Relaxed structures: MgAl2CSi

In MgAl2CSi at 3 GPa, every Mg atom was replaced by Be, Cd or Hg. Each began in the structure of MgAl2CSi, and the atoms and the lattice relaxed at 3 GPa within its symmetry.

MgAl2CSi (P3m1), at 3 GPa, relaxed in PW91 (GPAW):
{"group": "P3m1", "cell": {"a": 3.701, "c": 6.276}, "sites": [["Al", "1a", 0, 0, 0.3939], ["Al", "1c", "2/3", "1/3", 0.6674], ["C", "1a", 0, 0, 0.7245], ["Mg", "1b", "1/3", "2/3", 0.9784], ["Si", "1c", "2/3", "1/3", 0.2359]]}

BeAl2CSi (P3m1), at 3 GPa, relaxed in r2SCAN (VASP):
{"group": "P3m1", "cell": {"a": 3.551, "c": 6.486}, "sites": [["Al", "1a", 0, 0, 0.3611], ["Al", "1c", "2/3", "1/3", 0.7044], ["Be", "1b", "1/3", "2/3", 0.1577], ["C", "1a", 0, 0, 0.6563], ["Si", "1c", "2/3", "1/3", 0.1205]]}

BeAl2CSi (P3m1), at 3 GPa, relaxed in PBE (VASP):
{"group": "P3m1", "cell": {"a": 3.556, "c": 6.532}, "sites": [["Al", "1a", 0, 0, 0.3617], ["Al", "1c", "2/3", "1/3", 0.7028], ["Be", "1b", "1/3", "2/3", 0.1621], ["C", "1a", 0, 0, 0.6572], ["Si", "1c", "2/3", "1/3", 0.1162]]}

BeAl2CSi (P3m1), at 3 GPa, relaxed in PW91 (GPAW):
{"group": "P3m1", "cell": {"a": 3.559, "c": 6.544}, "sites": [["Al", "1a", 0, 0, 0.3619], ["Al", "1c", "2/3", "1/3", 0.7035], ["Be", "1b", "1/3", "2/3", 0.1617], ["C", "1a", 0, 0, 0.6568], ["Si", "1c", "2/3", "1/3", 0.1161]]}

CdAl2CSi (P3m1), at 3 GPa, relaxed in r2SCAN (VASP):
{"group": "P3m1", "cell": {"a": 3.231, "c": 9.333}, "sites": [["Al", "1a", 0, 0, 0.4389], ["Al", "1c", "2/3", "1/3", 0.68], ["C", "1a", 0, 0, 0.6434], ["Cd", "1b", "1/3", "2/3", 0.9888], ["Si", "1c", "2/3", "1/3", 0.2489]]}

CdAl2CSi (P3m1), at 3 GPa, relaxed in PBE (VASP):
{"group": "P3m1", "cell": {"a": 3.256, "c": 9.265}, "sites": [["Al", "1a", 0, 0, 0.4386], ["Al", "1c", "2/3", "1/3", 0.6837], ["C", "1a", 0, 0, 0.6462], ["Cd", "1b", "1/3", "2/3", 0.9868], ["Si", "1c", "2/3", "1/3", 0.2447]]}

CdAl2CSi (P3m1), at 3 GPa, relaxed in PW91 (GPAW):
{"group": "P3m1", "cell": {"a": 3.262, "c": 9.217}, "sites": [["Al", "1a", 0, 0, 0.4377], ["Al", "1c", "2/3", "1/3", 0.6853], ["C", "1a", 0, 0, 0.6464], ["Cd", "1b", "1/3", "2/3", 0.9871], ["Si", "1c", "2/3", "1/3", 0.2436]]}

HgAl2CSi (P3m1), at 3 GPa, relaxed in r2SCAN (VASP):
{"group": "P3m1", "cell": {"a": 3.269, "c": 9.273}, "sites": [["Al", "1a", 0, 0, 0.4397], ["Al", "1c", "2/3", "1/3", 0.6806], ["C", "1a", 0, 0, 0.6462], ["Hg", "1b", "1/3", "2/3", 0.9827], ["Si", "1c", "2/3", "1/3", 0.2508]]}

HgAl2CSi (P3m1), at 3 GPa, relaxed in PBE (VASP):
{"group": "P3m1", "cell": {"a": 3.286, "c": 9.217}, "sites": [["Al", "1a", 0, 0, 0.4388], ["Al", "1c", "2/3", "1/3", 0.6839], ["C", "1a", 0, 0, 0.648], ["Hg", "1b", "1/3", "2/3", 0.983], ["Si", "1c", "2/3", "1/3", 0.2463]]}

HgAl2CSi (P3m1), at 3 GPa, relaxed in PW91 (GPAW):
{"group": "P3m1", "cell": {"a": 3.288, "c": 9.242}, "sites": [["Al", "1a", 0, 0, 0.4389], ["Al", "1c", "2/3", "1/3", 0.6847], ["C", "1a", 0, 0, 0.6476], ["Hg", "1b", "1/3", "2/3", 0.9818], ["Si", "1c", "2/3", "1/3", 0.2471]]}

HgAl2CSi (P3m1), at 3 GPa, relaxed in LDA (CP2K):
{"group": "P3m1", "cell": {"a": 3.226, "c": 8.797}, "sites": [["Al", "1a", 0, 0, 0.4365], ["Al", "1c", "2/3", "1/3", 0.693], ["C", "1a", 0, 0, 0.6513], ["Hg", "1b", "1/3", "2/3", 0.983], ["Si", "1c", "2/3", "1/3", 0.2361]]}
